Crystal record: VNiZn (Imm2)

VNiZn was built from VNiAg (Imm2; itself made from VNi2 by substitution) by replacing Ag by Zn.

How was it computed?
The geometry is from PBEsol (VASP, 500 eV cutoff) under symmetry constraints. Values from the machine-learned potential PET-OMat-S and PBE (our DFT code) follow a separate relaxation.

Computing times, on virtual CPUs of a shared Intel Xeon (Granite Rapids) server
Method | k-points | One run
PBEsol (VASP) | 13×13×13 | not given
PBE (our DFT code) | 13×13×13 | 54 s on 1 CPU
PET-OMat-S | n/a | under 1 s on 1 CPU
One run is the wall time to compute the 3-atom cell from scratch, at fixed geometry with those k-points, plus any analysis of its bands, orbitals and charges, which differs between methods.

The density of states is a broadened average over interpolated bands, and can be 20% or more from the value at the Fermi level itself. The properties listed below are for a state with no moment on Ni. The Fermi velocity is from interpolated bands, which at times puts it 10 to 20% too low.

Where are the atoms?
data_VNiZn
_symmetry_space_group_name_H-M 'Imm2'
_symmetry_Int_Tables_number 44
_cell_length_a 2.517
_cell_length_b 3.791
_cell_length_c 7.555
_cell_angle_alpha 90
_cell_angle_beta 90
_cell_angle_gamma 90
loop_
_atom_site_label
_atom_site_fract_x
_atom_site_fract_y
_atom_site_fract_z
V1 0 0 0.0004
Ni1 0 0 0.331
Zn1 0 0 0.6686

What does the calculation predict?
Property | PBEsol | PET-OMat-S | PBE
Formation energy (eV/atom) | −0.074 | −0.064 | −0.060
Volume per atom (Å³) | 12.01 | 12.48 | 12.54
Bulk modulus (GPa) | n/a | 161 | n/a
Density of states at E_F (states/eV per atom) | 0.84 | n/a | 0.88
Mean Fermi velocity (10⁵ m/s) | 2.3 | n/a | 2.2

It has no band gap in PBEsol, and the states at the Fermi level are mainly V d and Ni d.

What is known of its stability?
At 0 K, PET-OMat-S finds no imaginary vibration in a supercell of 24 atoms.